Crystal record: Hf6RhGa2 (P-62m)

This crystal was derived from Hf6RhSn2 (P-62m) by replacing Sn by Ga.

How was it computed?
We optimised the atoms and lattice with plane-wave r2SCAN in VASP, keeping the symmetry. We then ran mTASK (VASP) on the result. For comparison we relaxed it with PBEsol (VASP) and the machine-learned potential SevenNet-0.

Computing times, on virtual CPUs of a shared Intel Xeon server
Method | k-points | One run
r2SCAN (VASP) | 5×5×9 | not given
r2SCAN (GPAW) | 5×5×9 | 12 min on 8 CPUs
PBEsol (VASP) | 5×5×9 | not given
mTASK (VASP) | 5×5×9 | not given
SevenNet-0 | n/a | under 1 s on 1 CPU
PBEsol+DMFT (w2dynamics) | 10×6×6 | not given
One run is the wall time to compute the 9-atom cell from scratch, at fixed geometry with those k-points, plus any analysis of its bands, orbitals and charges, which differs between methods. DMFT's k-points and times are for primitive cells, which can have fewer atoms, and one run covers its bands and all the iterations of its loop.

mTASK is a more strongly nonlocal form of the meta-GGA TASK, made for the gaps of low-dimensional materials. The density of states is a broadened average over interpolated bands, and can be 20% or more from the value at the Fermi level itself.

Where are the atoms?
The crystal is hexagonal (P-62m). Its primitive cell in extended XYZ format, in Å:
9
Lattice="7.8089 0 0 -3.9045 6.7627 0 0 0 3.3244" pbc="T T T"
Rh 0 0 0
Ga 0 4.508 1.662
Ga 3.904 2.254 1.662
Hf 3.136 0 0
Hf 2.336 4.047 0
Hf -1.568 2.716 0
Hf 5.767 0 1.662
Hf 1.021 1.768 1.662
Hf -2.884 4.994 1.662

What is known of its stability?
At 0 K, SevenNet-0 finds it unstable, with imaginary vibration in a supercell of 36 atoms (down to 46i cm⁻¹).

What does the calculation predict?
Property | Method and value
Formation energy (eV/atom) | r2SCAN gives −0.512, PBEsol gives −0.485, SevenNet-0 gives −0.464
Volume per atom (Å³) | r2SCAN gives 19.51, PBEsol gives 19.04, SevenNet-0 gives 19.89
Bulk modulus (GPa) | SevenNet-0 gives 112
Density of states at E_F (states/eV per atom) | r2SCAN gives 0.92, PBEsol gives 0.99, mTASK gives 0.81

It has no band gap in r2SCAN, and the states at the Fermi level are mainly Hf d. Dynamical mean-field theory (PBEsol+DMFT in w2dynamics; U = 4.5 eV and J = 0.67 eV on Rh d) describes the paramagnet at 600 K. Such results depend on U and J. The paramagnet is a Fermi liquid. It has a mass enhancement of 1.0 and no large unscreened d moment.